Mo3VSe4Te4 (P3m1)

The starting structure is that of MoTe2 (P6_3/mmc), with 1/4 of the Mo replaced by V and 1/2 of the Te replaced by Se in one ordered arrangement.

Method
The geometry is from r2SCAN+rVV10 (our DFT code, 500 eV cutoff) under symmetry constraints. Values from rVV10 (our DFT code) follow a separate relaxation.

Computing times, on virtual CPUs of a shared Intel Xeon server
Method | k-points | One run
r2SCAN+rVV10 (our DFT code) | 11×11×1 | 2.3 min on 8 CPUs
r2SCAN+rVV10 (VASP) | 11×11×1 | not given
rVV10 (our DFT code) | 11×11×1 | 58 s on 8 CPUs
rSCAN (GPAW) | 11×11×1 | not given
mBEEF (VASP) | 11×11×1 | not given
HSE06 (VASP) | 4×4×1 | not given
PBEsol+DMFT (w2dynamics) | 12×12×1 | not given
One run is the wall time to compute the 12-atom cell from scratch, at fixed geometry with those k-points, plus any analysis of its bands, orbitals and charges, which differs between methods. Semilocal runs correct the energies, forces and stresses of HSE06 (VASP) for a coarse k-mesh, and a single run's time leaves them out. DMFT's k-points and times are for primitive cells, which can have fewer atoms, and one run covers its bands and all the iterations of its loop.

Bulk Mo3VSe4Te4 was computed with parallel spins. At its relaxed geometry under rVV10, one antiparallel start ends about 45 meV per magnetic atom higher, and no other order was tried. That test may not hold for r2SCAN+rVV10, which finds much larger moments.

Structure
The crystal is trigonal (P3m1). Its primitive cell in fractional coordinates:
a, b, c = 3.433, 3.433, 27.062 Å; α, β, γ = 90°, 90°, 120°
V 0 0 0.3704
Se 0.6667 0.3333 0.3149
Se 0 0 0.0637
Se 0.6667 0.3333 0.813
Se 0 0 0.5624
Mo 0.6667 0.3333 0.1227
Mo 0.6667 0.3333 0.6214
Mo 0 0 0.8721
Te 0 0 0.1911
Te 0.6667 0.3333 0.438
Te 0 0 0.6898
Te 0.6667 0.3333 0.9405

V has 3 Se at 2.49 and 3 Te at 2.70 Å.

Properties
Method | Formation energy (eV/atom)
r2SCAN+rVV10 | −0.535
rVV10 | −0.382

The hybrid HISS in our DFT code has no result, as its electronic state failed the program's own checks.